Relaxed structures: WMoSi4

In WMoSi4, every W atom was replaced by Ti or Nb. Each began in the structure of WMoSi4, and the atoms and the lattice relaxed within its symmetry.

WMoSi4 (P4/mmm), relaxed in WC (Quantum ESPRESSO):
{"group": "P4/mmm", "cell": {"a": 3.209, "c": 7.842}, "sites": [["Mo", "1d", 0.5, 0.5, 0.5], ["Si", "2g", 0, 0, 0.3356], ["Si", "2h", 0.5, 0.5, 0.1657], ["W", "1a", 0, 0, 0]]}

WMoSi4 (P4/mmm), relaxed in SCAN+rVV10 (VASP):
{"group": "P4/mmm", "cell": {"a": 3.191, "c": 7.816}, "sites": [["Mo", "1d", 0.5, 0.5, 0.5], ["Si", "2g", 0, 0, 0.3353], ["Si", "2h", 0.5, 0.5, 0.1651], ["W", "1a", 0, 0, 0]]}

WMoSi4 (P4/mmm), relaxed in r2SCAN+SOC (our DFT code):
{"group": "P4/mmm", "cell": {"a": 3.206, "c": 7.81}, "sites": [["Mo", "1d", 0.5, 0.5, 0.5], ["Si", "2g", 0, 0, 0.3354], ["Si", "2h", 0.5, 0.5, 0.1655], ["W", "1a", 0, 0, 0]]}

WMoSi4 (P4/mmm), relaxed in HSE06 (our DFT code):
{"group": "P4/mmm", "cell": {"a": 3.199, "c": 7.798}, "sites": [["Mo", "1d", 0.5, 0.5, 0.5], ["Si", "2g", 0, 0, 0.3363], ["Si", "2h", 0.5, 0.5, 0.1651], ["W", "1a", 0, 0, 0]]}

TiMoSi4 (P4/mmm), relaxed in r2SCAN (our DFT code):
{"group": "P4/mmm", "cell": {"a": 3.187, "c": 8.073}, "sites": [["Mo", "1d", 0.5, 0.5, 0.5], ["Si", "2g", 0, 0, 0.3365], ["Si", "2h", 0.5, 0.5, 0.1742], ["Ti", "1a", 0, 0, 0]]}

TiMoSi4 (P4/mmm), relaxed in PBEsol (our DFT code):
{"group": "P4/mmm", "cell": {"a": 3.176, "c": 8.057}, "sites": [["Mo", "1d", 0.5, 0.5, 0.5], ["Si", "2g", 0, 0, 0.3361], ["Si", "2h", 0.5, 0.5, 0.1726], ["Ti", "1a", 0, 0, 0]]}

TiMoSi4 (P4/mmm), relaxed in WC (Quantum ESPRESSO):
{"group": "P4/mmm", "cell": {"a": 3.189, "c": 8.078}, "sites": [["Mo", "1d", 0.5, 0.5, 0.5], ["Si", "2g", 0, 0, 0.3361], ["Si", "2h", 0.5, 0.5, 0.1722], ["Ti", "1a", 0, 0, 0]]}

TiMoSi4 (P4/mmm), relaxed in SCAN+rVV10 (VASP):
{"group": "P4/mmm", "cell": {"a": 3.178, "c": 8.097}, "sites": [["Mo", "1d", 0.5, 0.5, 0.5], ["Si", "2g", 0, 0, 0.3371], ["Si", "2h", 0.5, 0.5, 0.1747], ["Ti", "1a", 0, 0, 0]]}

TiMoSi4 (P4/mmm), relaxed in r2SCAN+SOC (our DFT code):
{"group": "P4/mmm", "cell": {"a": 3.187, "c": 8.072}, "sites": [["Mo", "1d", 0.5, 0.5, 0.5], ["Si", "2g", 0, 0, 0.3364], ["Si", "2h", 0.5, 0.5, 0.1743], ["Ti", "1a", 0, 0, 0]]}

TiMoSi4 (P4/mmm), relaxed in LDA (SIESTA):
{"group": "P4/mmm", "cell": {"a": 3.16, "c": 8.015}, "sites": [["Mo", "1d", 0.5, 0.5, 0.5], ["Si", "2g", 0, 0, 0.3356], ["Si", "2h", 0.5, 0.5, 0.1718], ["Ti", "1a", 0, 0, 0]]}

NbMoSi4 (P4/mmm), relaxed in PBEsol (our DFT code):
{"group": "P4/mmm", "cell": {"a": 3.218, "c": 8.021}, "sites": [["Mo", "1d", 0.5, 0.5, 0.5], ["Nb", "1a", 0, 0, 0], ["Si", "2g", 0, 0, 0.3377], ["Si", "2h", 0.5, 0.5, 0.1714]]}

NbMoSi4 (P4/mmm), relaxed in WC (Quantum ESPRESSO):
{"group": "P4/mmm", "cell": {"a": 3.231, "c": 8.045}, "sites": [["Mo", "1d", 0.5, 0.5, 0.5], ["Nb", "1a", 0, 0, 0], ["Si", "2g", 0, 0, 0.3378], ["Si", "2h", 0.5, 0.5, 0.1711]]}

NbMoSi4 (P4/mmm), relaxed in SCAN+rVV10 (VASP):
{"group": "P4/mmm", "cell": {"a": 3.22, "c": 8.036}, "sites": [["Mo", "1d", 0.5, 0.5, 0.5], ["Nb", "1a", 0, 0, 0], ["Si", "2g", 0, 0, 0.3379], ["Si", "2h", 0.5, 0.5, 0.1715]]}

NbMoSi4 (P4/mmm), relaxed in r2SCAN+SOC (our DFT code):
{"group": "P4/mmm", "cell": {"a": 3.232, "c": 8.024}, "sites": [["Mo", "1d", 0.5, 0.5, 0.5], ["Nb", "1a", 0, 0, 0], ["Si", "2g", 0, 0, 0.3381], ["Si", "2h", 0.5, 0.5, 0.1718]]}

NbMoSi4 (P4/mmm), relaxed in HSE06 (our DFT code):
{"group": "P4/mmm", "cell": {"a": 3.222, "c": 8.008}, "sites": [["Mo", "1d", 0.5, 0.5, 0.5], ["Nb", "1a", 0, 0, 0], ["Si", "2g", 0, 0, 0.3392], ["Si", "2h", 0.5, 0.5, 0.1714]]}

NbMoSi4 (P4/mmm), relaxed in LDA (SIESTA):
{"group": "P4/mmm", "cell": {"a": 3.203, "c": 7.984}, "sites": [["Mo", "1d", 0.5, 0.5, 0.5], ["Nb", "1a", 0, 0, 0], ["Si", "2g", 0, 0, 0.3376], ["Si", "2h", 0.5, 0.5, 0.1709]]}
